Relaxed structures: Cu2In2S3Se

In Cu2In2S3Se, one S atom in 12 (site 1 of 2) was replaced by Cl or Br. All runs used one cell of 32 atoms, in which the atoms and the lattice relaxed.

Cl substituting for S (site 1 of 2) in Cu2In2S3Se (C2), 1 in 12, relaxed in PBEsol:
32
Lattice="5.5762 -2.4662 -5.0058 -5.5762 -2.4662 -5.0058 0 12.5769 -0.0279" pbc="T T T"
S -0.66 5.218 -8.673
Cu -1.916 0.362 -8.156
Cu 0.64 6.998 -8.071
S -0.53 -3.699 -7.509
S 2.278 2.589 -7.523
Cu 0.64 -1.82 -6.974
Cu -1.916 4.817 -6.89
S 2.147 6.294 -6.532
S -0.66 -0.04 -6.372
S -3.501 6.311 -6.419
In 0.749 1.915 -5.669
In 3.532 8.208 -5.697
In -2.073 8.252 -5.665
In -4.887 1.836 -5.495
Se -3.72 -2.417 -5.026
Se -0.927 3.789 -4.997
Se 4.649 3.856 -5.043
Se 1.856 10.062 -5.014
In 0.69 5.809 -4.544
In 3.503 -0.607 -4.374
In -4.827 5.729 -4.371
In -2.044 -0.564 -4.342
S 2.075 1.333 -3.62
S -0.72 7.682 -3.628
S -3.429 1.351 -3.507
Cu -2.161 3.155 -2.984
Cu 0.615 9.425 -3.036
S -0.496 -1.233 -2.503
Cl 2.206 5.055 -2.517
Cu 0.615 0.686 -1.998
Cu -2.161 6.956 -2.049
S -0.72 2.429 -1.406

Br substituting for S (site 1 of 2) in Cu2In2S3Se (C2), 1 in 12, relaxed in PBEsol:
32
Lattice="5.5945 -2.4744 -5.0108 -5.5945 -2.4744 -5.0108 0 12.6013 -0.0192" pbc="T T T"
S -0.645 5.234 -8.671
Cu -1.92 0.354 -8.159
Cu 0.651 7.02 -8.076
S -0.534 -3.712 -7.516
S 2.286 2.589 -7.526
Cu 0.651 -1.842 -6.976
Cu -1.92 4.824 -6.893
S 2.165 6.308 -6.541
S -0.645 -0.056 -6.381
S -3.499 6.332 -6.411
In 0.756 1.909 -5.67
In 3.558 8.216 -5.693
In -2.088 8.286 -5.662
In -4.968 1.796 -5.429
Se -3.73 -2.404 -5.036
Se -0.926 3.783 -4.996
Se 4.669 3.869 -5.045
Se 1.864 10.056 -5.005
In 0.627 5.856 -4.612
In 3.506 -0.634 -4.379
In -4.839 5.744 -4.37
In -2.036 -0.563 -4.348
S 2.095 1.32 -3.629
S -0.742 7.717 -3.618
S -3.429 1.344 -3.5
Cu -2.175 3.163 -2.99
Cu 0.62 9.439 -3.02
S -0.49 -1.237 -2.505
Br 2.246 5.063 -2.515
Cu 0.62 0.688 -2.01
Cu -2.175 6.964 -2.04
S -0.742 2.41 -1.412
